Orthorhombic CdCr2O5 from first principles

The starting structure is that of MgTi2O5 (Cmcm), with Ti replaced by Cr, and Mg replaced by Cd.

VASP relaxed the atoms and the lattice in PBE+U, with PBE PAW potentials (O, Cr_pv, Cd), a 520 eV cutoff, Gaussian smearing of 0.05 eV, U = 3.7 eV on Cr d and 7×7×2 k-points along the computed cell's own vectors. r2SCAN was run once at that geometry, with no U, from the same starting spins. Its potential for Cr has the 3p shell in the core. The spins are collinear and spin–orbit coupling is left out, so no moment has an orbital part. An atom's moment is the part within a sphere round it, so the atoms' moments needn't add up to the cell's. In a test, such moments on V to Ni lay typically 0.2 to 0.4 μB from measured ordered moments. In a test, a search of spin orders like the one below ended with antiparallel spins for three in four known antiferromagnets, and with parallel ones for seven in eight ferromagnets.

Computing times, on virtual CPUs of a shared server
Method | k-points | Work | Runs | Total CPU time
PBE+U (VASP) | 7×7×2 | 1 cell of 16 atoms, relaxed | 6 | 2 h
r2SCAN (VASP) | 7×7×2 | 1 cell of 16 atoms, fixed geometry | 1 | 46 min
A total includes any relaxation, mostly from another method's geometry, and further runs for band edges, spin states, other properties or references, whose cells and meshes can differ.

The PBE+U formation energy is against the pure elements, each relaxed by the same method but with no U on Cr. It includes the fitted corrections of Wang et al. (2021) that the Materials Project uses: −0.687 eV for each O and −1.999 eV for each Cr. In a test on known compounds, such values lay typically 0.05 eV per atom from measured enthalpies, and over 0.18 in one case of ten. It doesn't show whether the crystal is stable against other compounds.

Property | Method and value
Net spin moment of the 16-atom cell | PBE+U gives 8.00 μB, r2SCAN gives 8.00 μB
Formation energy | PBE+U gives −1.772 eV/atom
Volume | PBE+U gives 12.39 Å³ per atom

In PBE+U the state given has parallel spins, and a gap at the computed k-points. Its spins started with sizes of 4 μB on Cr. The crystal was first relaxed from a start with parallel spins, and two other patterns of signs were then tried at that geometry. The first state is the one given. The nearest other had antiparallel spins that cancel, and lay within 1 meV per atom of Cr of it, above or below. So small a difference leaves the true order open. The relaxation kept the symmetry of the atoms and their starting spins. Any distortions of under 0.02 Å were then averaged out.

The crystal is orthorhombic (Cmcm). Its 16-atom cell in JSON:
{"lattice_angstrom": [[1.8257, -5.1053, 0.0], [1.8257, 5.1053, 0.0], [0.0, 0.0, 10.6349]], "species": ["O", "O", "O", "O", "O", "O", "O", "O", "O", "O", "Cr", "Cr", "Cr", "Cr", "Cd", "Cd"], "fractional": [[0.6824, 0.3176, 0.5479], [0.3176, 0.6824, 0.4521], [0.3176, 0.6824, 0.0479], [0.6824, 0.3176, 0.9521], [0.9583, 0.0417, 0.6038], [0.0417, 0.9583, 0.3962], [0.1862, 0.8138, 0.75], [0.8138, 0.1862, 0.25], [0.9583, 0.0417, 0.8962], [0.0417, 0.9583, 0.1038], [0.1262, 0.8738, 0.5661], [0.8738, 0.1262, 0.4339], [0.1262, 0.8738, 0.9339], [0.8738, 0.1262, 0.0661], [0.8067, 0.1933, 0.75], [0.1933, 0.8067, 0.25]]}

Spin moments in μB, in the same order of atoms:
PBE+U: −0.09 −0.09 −0.09 −0.09 −0.17 −0.17 −0.01 −0.01 −0.17 −0.17 2.23 2.23 2.23 2.23 0.01 0.01
r2SCAN: −0.05 −0.05 −0.05 −0.05 −0.16 −0.16 0.01 0.01 −0.16 −0.16 2.15 2.15 2.15 2.15 0.01 0.01